Relaxed structures: Ag4Zn2Al

In Ag4Zn2Al, every Al atom was replaced by Ga or Ge. Each began in the structure of Ag4Zn2Al, and the atoms and the lattice relaxed within its symmetry.

Ag4Zn2Al (Cmmm), relaxed in HSE03 (doubtful: the k-mesh, or the interpolation on it, may be too coarse):
{"group": "Cmmm", "cell": {"a": 6.784, "b": 8.376, "c": 4.333}, "sites": [["Ag", "4e", 0.25, 0.25, 0], ["Ag", "4h", 0.2123, 0.5, 0.5], ["Al", "2a", 0, 0, 0], ["Zn", "4j", 0, 0.2239, 0.5]]}

Ag4Zn2Al (Cmmm), relaxed in HSE06 (doubtful: the k-mesh, or the interpolation on it, may be too coarse):
{"group": "Cmmm", "cell": {"a": 6.79, "b": 8.357, "c": 4.328}, "sites": [["Ag", "4e", 0.25, 0.25, 0], ["Ag", "4h", 0.2118, 0.5, 0.5], ["Al", "2a", 0, 0, 0], ["Zn", "4j", 0, 0.2233, 0.5]]}

Ag4Zn2Ga (Cmmm), unstable to distortion according to a learned potential, relaxed in PBEsol (doubtful: the k-mesh, or the interpolation on it, may be too coarse):
{"group": "Cmmm", "cell": {"a": 6.979, "b": 8.244, "c": 4.028}, "sites": [["Ag", "4e", 0.25, 0.25, 0], ["Ag", "4h", 0.204, 0.5, 0.5], ["Ga", "2a", 0, 0, 0], ["Zn", "4j", 0, 0.224, 0.5]]}

Ag4Zn2Ga (Cmmm), unstable to distortion according to a learned potential, relaxed in HSE03 (doubtful: the k-mesh, or the interpolation on it, may be too coarse):
{"group": "Cmmm", "cell": {"a": 7.116, "b": 8.045, "c": 4.325}, "sites": [["Ag", "4e", 0.25, 0.25, 0], ["Ag", "4h", 0.2014, 0.5, 0.5], ["Ga", "2a", 0, 0, 0], ["Zn", "4j", 0, 0.2145, 0.5]]}

Ag4Zn2Ga (Cmmm), unstable to distortion according to a learned potential, relaxed in HSE06 (doubtful: the k-mesh, or the interpolation on it, may be too coarse):
{"group": "Cmmm", "cell": {"a": 7.117, "b": 8.022, "c": 4.323}, "sites": [["Ag", "4e", 0.25, 0.25, 0], ["Ag", "4h", 0.201, 0.5, 0.5], ["Ga", "2a", 0, 0, 0], ["Zn", "4j", 0, 0.2139, 0.5]]}

Ag4Zn2Ge (Cmmm), unstable to distortion according to a learned potential, relaxed in PBEsol:
{"group": "Cmmm", "cell": {"a": 6.989, "b": 8.075, "c": 4.171}, "sites": [["Ag", "4e", 0.25, 0.25, 0], ["Ag", "4h", 0.2014, 0.5, 0.5], ["Ge", "2a", 0, 0, 0], ["Zn", "4j", 0, 0.223, 0.5]]}

Ag4Zn2Ge (Cmmm), unstable to distortion according to a learned potential, relaxed in HSE03 (doubtful: the k-mesh, or the interpolation on it, may be too coarse):
{"group": "Cmmm", "cell": {"a": 7.224, "b": 8.239, "c": 4.18}, "sites": [["Ag", "4e", 0.25, 0.25, 0], ["Ag", "4h", 0.1968, 0.5, 0.5], ["Ge", "2a", 0, 0, 0], ["Zn", "4j", 0, 0.2181, 0.5]]}

Ag4Zn2Ge (Cmmm), unstable to distortion according to a learned potential, relaxed in HSE06 (doubtful: the k-mesh, or the interpolation on it, may be too coarse):
{"group": "Cmmm", "cell": {"a": 7.217, "b": 8.216, "c": 4.179}, "sites": [["Ag", "4e", 0.25, 0.25, 0], ["Ag", "4h", 0.1966, 0.5, 0.5], ["Ge", "2a", 0, 0, 0], ["Zn", "4j", 0, 0.2172, 0.5]]}
